Relaxed structures: Sn2ZnO3

In Sn2ZnO3, every Zn atom was replaced by Mg or Cd. Each began in the structure of Sn2ZnO3, and the atoms and the lattice relaxed within its symmetry.

Sn2MgO3 (Cmme), relaxed in rev-vdW-DF2 (VASP):
{"group": "Cmme", "cell": {"a": 5.495, "b": 16.407, "c": 4.811}, "sites": [["Mg", "4g", 0, 0.25, 0.0911], ["O", "4a", 0.25, 0, 0], ["O", "8j", 0.25, 0.1661, 0], ["Sn", "8m", 0, 0.0836, 0.7657]]}

Sn2CdO3 (Cmme), unstable to distortion according to a learned potential, relaxed in rev-vdW-DF2 (VASP):
{"group": "Cmme", "cell": {"a": 5.515, "b": 16.641, "c": 4.62}, "sites": [["Cd", "4g", 0, 0.25, 0.2148], ["O", "4a", 0.25, 0, 0], ["O", "8j", 0.25, 0.1601, 0], ["Sn", "8m", 0, 0.0835, 0.7622]]}

Sn2CdO3 (Cmme), held on the lattice of Sn2ZnO3, relaxed in rev-vdW-DF2 (VASP):
{"group": "Cmme", "cell": {"a": 5.49, "b": 16.492, "c": 4.788}, "sites": [["Cd", "4g", 0, 0.25, 0.2114], ["O", "4a", 0.25, 0, 0], ["O", "8j", 0.25, 0.1602, 0], ["Sn", "8m", 0, 0.0838, 0.7679]]}
